Orthorhombic MnIrO3 from first principles

MnIrO3 was modelled from CdIrO3 (Cmcm; itself made from CaIrO3 by substitution) by replacing Cd by Mn.

Method
The geometry is from PBE (VASP, 520 eV cutoff) under symmetry constraints. Values from the machine-learned potential SevenNet-0 follow a separate relaxation.

Computing times, on virtual CPUs of a shared server
Method | k-points | One run
PBE (VASP) | 10×10×4 | 3.8 min on 6 CPUs
TPSS (VASP) | 10×10×4 | 14 min on 12 CPUs
SevenNet-0 | n/a | under 1 s on 1 CPU
One run is the wall time to compute the 10-atom cell from scratch, at fixed geometry with those k-points, plus any analysis of its bands, orbitals and charges, which differs between methods.

A machine-learned potential finds that this structure, once disturbed, distorts and gains at least 51 meV per atom. The density of states is a broadened average over interpolated bands, and can be 20% or more from the value at the Fermi level itself. PBE often misses the gap of magnetic compounds like this one. The formation energy's elemental references include antiferromagnetic fcc Mn. The spins were started parallel, and another order may lie lower.

Structure
data_MnIrO3
_symmetry_space_group_name_H-M 'Cmcm'
_symmetry_Int_Tables_number 63
_cell_length_a 3.135
_cell_length_b 9.549
_cell_length_c 7.017
_cell_angle_alpha 90
_cell_angle_beta 90
_cell_angle_gamma 90
loop_
_atom_site_label
_atom_site_fract_x
_atom_site_fract_y
_atom_site_fract_z
O1 0 0.1335 0.0483
O2 0 0.3948 0.25
Mn1 0 0.7486 0.25
Ir1 0 0.5 0

Properties
Property | PBE | SevenNet-0
Formation energy (eV/atom) | −0.912 | n/a
Spin moment per atom (μB) | 0.80 | n/a
Volume per atom (Å³) | 10.50 | 10.69
Bulk modulus (GPa) | n/a | 180
Density of states at E_F (states/eV per atom) | 0.35 | n/a

It has no band gap in PBE, and the states at the Fermi level are mainly Ir d and O p.

Stability
At 0 K, SevenNet-0 finds no imaginary vibration in a supercell of 80 atoms.